Relaxed structures: Zn7S4Te3

In Zn7S4Te3, every Zn atom was replaced by Cd or Hg. Each began in the structure of Zn7S4Te3, and the atoms and the lattice relaxed within its symmetry.

Zn7S4Te3 (R3m), relaxed in PBEsol:
{"group": "R3m", "cell": {"a": 4.008, "c": 68.765}, "sites": [["S", "3a", 0, 0, 0.0421], ["S", "3a", 0, 0, 0.1725], ["S", "3a", 0, 0, 0.4624], ["S", "3a", 0, 0, 0.7522], ["Te", "3a", 0, 0, 0.3264], ["Te", "3a", 0, 0, 0.6067], ["Te", "3a", 0, 0, 0.8869], ["Zn", "3a", 0, 0, 0.0086], ["Zn", "3a", 0, 0, 0.1386], ["Zn", "3a", 0, 0, 0.2888], ["Zn", "3a", 0, 0, 0.4285], ["Zn", "3a", 0, 0, 0.569], ["Zn", "3a", 0, 0, 0.7184], ["Zn", "3a", 0, 0, 0.8488]]}

Cd7S4Te3 (R3m), relaxed in PBEsol:
{"group": "R3m", "cell": {"a": 4.312, "c": 74.312}, "sites": [["Cd", "3a", 0, 0, 0.1511], ["Cd", "3a", 0, 0, 0.2816], ["Cd", "3a", 0, 0, 0.431], ["Cd", "3a", 0, 0, 0.5715], ["Cd", "3a", 0, 0, 0.7112], ["Cd", "3a", 0, 0, 0.8614], ["Cd", "3a", 0, 0, 0.9915], ["S", "3a", 0, 0, 0.2476], ["S", "3a", 0, 0, 0.5374], ["S", "3a", 0, 0, 0.8273], ["S", "3a", 0, 0, 0.9578], ["Te", "3a", 0, 0, 0.1133], ["Te", "3a", 0, 0, 0.3936], ["Te", "3a", 0, 0, 0.6739]]}

Hg7S4Te3 (R3m), relaxed in PBEsol:
{"group": "R3m", "cell": {"a": 4.339, "c": 74.82}, "sites": [["Hg", "3a", 0, 0, 0.0082], ["Hg", "3a", 0, 0, 0.1388], ["Hg", "3a", 0, 0, 0.2889], ["Hg", "3a", 0, 0, 0.4285], ["Hg", "3a", 0, 0, 0.5693], ["Hg", "3a", 0, 0, 0.7181], ["Hg", "3a", 0, 0, 0.8492], ["S", "3a", 0, 0, 0.0418], ["S", "3a", 0, 0, 0.1731], ["S", "3a", 0, 0, 0.4627], ["S", "3a", 0, 0, 0.7522], ["Te", "3a", 0, 0, 0.3258], ["Te", "3a", 0, 0, 0.6064], ["Te", "3a", 0, 0, 0.8871]]}
